K2Al3Ga3 (R3m)

This crystal was built from K2In3Ga3 (R3m; itself made from KIn3 by substitution) by replacing In by Al.

The geometry is from PBEsol (420 eV cutoff) under symmetry constraints. Values from the machine-learned potential PET-MAD-S 1.6 follow a separate relaxation.

Computing times, on virtual CPUs of a shared Intel Xeon (Granite Rapids) server
Method | k-points | One run
PBEsol | 9×9×9 | 3 min on 1 CPU
r2SCAN | 9×9×9 | 3.1 min on 1 CPU
PET-MAD-S 1.6 | n/a | under 1 s on 1 CPU
One run is the wall time to compute the 8-atom cell from scratch, at fixed geometry with those k-points, plus any analysis of its bands, orbitals and charges, which differs between methods.

A machine-learned potential finds that this structure, once disturbed, distorts and gains at least 243 meV per atom. The density of states is a broadened average over interpolated bands, and can be 20% or more from the value at the Fermi level itself.

data_K2Al3Ga3
_symmetry_space_group_name_H-M 'R3m'
_symmetry_Int_Tables_number 160
_cell_length_a 5.071
_cell_length_b 5.071
_cell_length_c 23.42
_cell_angle_alpha 90
_cell_angle_beta 90
_cell_angle_gamma 120
loop_
_atom_site_label
_atom_site_fract_x
_atom_site_fract_y
_atom_site_fract_z
K1 0 0 0.0019
K2 0 0 0.4976
Ga1 0 0 0.3677
Ga2 0 0 0.7502
Ga3 0 0 0.2504
Al1 0 0 0.1336
Al2 0 0 0.6297
Al3 0 0 0.8689

At 0 K, PET-MAD-S 1.6 finds it unstable, with imaginary vibration at the zone centre (down to 31i cm⁻¹). In PBEsol it is unstable against its elements.

Formation energy (eV/atom): PBEsol gives 0.309, PET-MAD-S 1.6 gives 0.333
Volume per atom (Å³): PBEsol gives 21.74, PET-MAD-S 1.6 gives 23.93
Density of states at E_F (states/eV per atom): PBEsol gives 0.27

It has no band gap in PBEsol, and the states at the Fermi level are mainly Al p and Ga p.